K6PSb (P-6m2)

The starting structure is that of K3P (P6_3/mmc), with half of the P replaced by Sb in one ordered arrangement.

How was it computed?
PBEsol: plane-wave DFT (VASP), gave the structure
G0W0@PBE: many-body GW (VASP), at the PBEsol geometry
MACE-MPA-0: machine-learned potential, relaxed for itself
r2SCAN: meta-GGA DFT (GPAW), at the PBEsol geometry

Computing times, on virtual CPUs of a shared server
Method | k-points | One run
PBEsol (VASP) | 5×5×2 | not given
r2SCAN (GPAW) | 5×5×2 | 23 min on 4 CPUs
PBEsol0 (PySCF) | 3×3×1 | not given
G0W0@PBE (VASP) | 2×2×1 | not given
MACE-MPA-0 | n/a | under 1 s on 1 CPU
One run is the wall time to compute the 8-atom cell from scratch, at fixed geometry with those k-points, plus any analysis of its bands, orbitals and charges, which differs between methods.

The G0W0@PBE gap is rough, as its k-mesh is coarse. The formation energy's elemental references include orthorhombic P.

Where are the atoms?
The crystal is hexagonal (P-6m2). Its primitive cell in POSCAR format:
K6PSb
1.0
5.8461 0 0
-2.9231 5.0629 0
0 0 10.3332
P K Sb
1 6 1
Direct
0.3333 0.6667 0
0.3333 0.6667 0.3213
0.6667 0.3333 0.8378
0.6667 0.3333 0.1622
0.3333 0.6667 0.6787
0 0 0.5
0 0 0
0.6667 0.3333 0.5

What does the calculation predict?
Property | Method and value
Band gap (eV) | PBEsol gives 0.28, G0W0@PBE gives 0.66, r2SCAN gives 0.67
Formation energy (eV/atom) | PBEsol gives −0.302, MACE-MPA-0 gives −0.302
Volume per atom (Å³) | PBEsol gives 38.23, MACE-MPA-0 gives 39.17
Bulk modulus (GPa) | PBEsol gives 14, MACE-MPA-0 gives 15
Shear modulus (GPa) | PBEsol gives 6, MACE-MPA-0 gives 8
Highest TO phonon at Γ (cm⁻¹) | PBEsol gives 150, MACE-MPA-0 gives 157

The hybrid PBEsol0 in the program PySCF disagrees on the band gap, giving 1.55 eV.

What is known of its stability?
At 0 K, PBEsol finds no imaginary vibration at the zone centre.